Computed properties of BaSrIr2O6 (P4/mmm)

The starting structure is that of SrIrO3 (Pm-3m), with 1/2 of the Sr replaced by Ba in one ordered arrangement.

Quantum ESPRESSO relaxed the cell in PBEsol, with GBRV 1.5 ultrasoft PBEsol pseudopotentials, cutoffs of 50 Ry for the orbitals and 400 Ry for the density, and Gaussian smearing of 0.1 eV. That geometry also served for LAK (VASP). A copy was also relaxed with the machine-learned potential SevenNet-l3i5.

Computing times, on virtual CPUs of a shared server
Method | k-points | One run
PBEsol (Quantum ESPRESSO) | 8×8×4 | 88 s on 6 CPUs
LAK (VASP) | 8×8×4 | not given
HSE06 (VASP) | 4×4×2 | not given
SevenNet-l3i5 | n/a | 1 s on 1 CPU
One run is the wall time to compute the 10-atom cell from scratch, at fixed geometry with those k-points, plus any analysis of its bands, orbitals and charges, which differs between methods.

A machine-learned potential finds that this structure, once disturbed, distorts and gains at least 51 meV per atom. The density of states is a broadened average over interpolated bands, and can be 20% or more from the value at the Fermi level itself.

data_BaSrIr2O6
_symmetry_space_group_name_H-M 'P4/mmm'
_symmetry_Int_Tables_number 123
_cell_length_a 3.974
_cell_length_b 3.974
_cell_length_c 7.943
_cell_angle_alpha 90
_cell_angle_beta 90
_cell_angle_gamma 90
loop_
_atom_site_label
_atom_site_fract_x
_atom_site_fract_y
_atom_site_fract_z
O1 0 0.5 0.2664
O2 0.5 0.5 0
O3 0.5 0.5 0.5
Sr1 0 0 0.5
Ba1 0 0 0
Ir1 0.5 0.5 0.2503

At 0 K, SevenNet-l3i5 finds it unstable, with imaginary vibration at the zone centre (down to 111i cm⁻¹).

Property | Method and value
Formation energy (eV/atom) | PBEsol gives −1.583
Volume per atom (Å³) | PBEsol gives 12.54, SevenNet-l3i5 gives 13.15
Bulk modulus (GPa) | SevenNet-l3i5 gives 168
Density of states at E_F (states/eV per atom) | PBEsol gives 0.79, LAK gives 0.69

It has no band gap in PBEsol, and the states at the Fermi level are mainly Ir d and O p.